Relaxed structures: IrHf2NbO8

A uniaxial stress strained IrHf2NbO8 along [100]. Positive strain is tensile. Indices refer to the conventional cell of the ordered crystal (Cmm2). On the tetragonal axes of the simpler crystal in which Ir and Nb aren't told apart, [100] is of the type <110>. The atoms and the rest of the lattice relaxed, so that the only stress is the imposed one.

IrHf2NbO8 (Cmm2), -2.4% uniaxial strain along [100], relaxed in LDA (VASP):
{"group": "Cmm2", "cell": {"a": 6.519, "b": 6.695, "c": 6.268}, "sites": [["Hf", "2a", 0, 0, 0.2524], ["Hf", "2b", 0, 0.5, 0.002], ["Ir", "2a", 0, 0, 0.7476], ["Nb", "2b", 0, 0.5, 0.511], ["O", "4d", 0.1908, 0.5, 0.2575], ["O", "4d", 0.1971, 0.5, 0.737], ["O", "4e", 0, 0.1963, 0.9975], ["O", "4e", 0, 0.2026, 0.5016]]}

IrHf2NbO8 (Cmm2), -1.2% uniaxial strain along [100], relaxed in LDA (VASP):
{"group": "Cmm2", "cell": {"a": 6.6, "b": 6.708, "c": 6.229}, "sites": [["Hf", "2a", 0, 0, 0.2526], ["Hf", "2b", 0, 0.5, 0.0035], ["Ir", "2a", 0, 0, 0.7472], ["Nb", "2b", 0, 0.5, 0.5118], ["O", "4d", 0.1916, 0.5, 0.2576], ["O", "4d", 0.1983, 0.5, 0.7365], ["O", "4e", 0, 0.1969, 0.9972], ["O", "4e", 0, 0.2035, 0.5011]]}

IrHf2NbO8 (Cmm2), +1.2% uniaxial strain along [100], relaxed in LDA (VASP):
{"group": "Cmm2", "cell": {"a": 6.729, "b": 6.76, "c": 6.163}, "sites": [["Hf", "2a", 0, 0, 0.7472], ["Hf", "2b", 0, 0.5, 0.9929], ["Ir", "2a", 0, 0, 0.2537], ["Nb", "2b", 0, 0.5, 0.4859], ["O", "4d", 0.1979, 0, 0.0034], ["O", "4d", 0.205, 0, 0.5], ["O", "4e", 0, 0.2997, 0.2646], ["O", "4e", 0, 0.3071, 0.7421]]}

IrHf2NbO8 (Cmm2), +2.4% uniaxial strain along [100], relaxed in LDA (VASP):
{"group": "Cmm2", "cell": {"a": 6.737, "b": 6.84, "c": 6.134}, "sites": [["Hf", "2a", 0, 0, 0.7473], ["Hf", "2b", 0, 0.5, 0.9907], ["Ir", "2a", 0, 0, 0.2542], ["Nb", "2b", 0, 0.5, 0.4843], ["O", "4d", 0.1983, 0, 0.0039], ["O", "4d", 0.2056, 0, 0.5007], ["O", "4e", 0, 0.2989, 0.2652], ["O", "4e", 0, 0.3068, 0.7419]]}

IrHf2NbO8 (Cmm2), +2.4% uniaxial strain along [100], other dimensions held, relaxed in LDA (VASP):
{"group": "Cmm2", "cell": {"a": 6.719, "b": 6.84, "c": 6.194}, "sites": [["Hf", "2a", 0, 0, 0.7478], ["Hf", "2b", 0, 0.5, 0.9892], ["Ir", "2a", 0, 0, 0.2544], ["Nb", "2b", 0, 0.5, 0.4829], ["O", "4d", 0.1975, 0, 0.0042], ["O", "4d", 0.2045, 0, 0.5014], ["O", "4e", 0, 0.2995, 0.2654], ["O", "4e", 0, 0.3073, 0.7418]]}
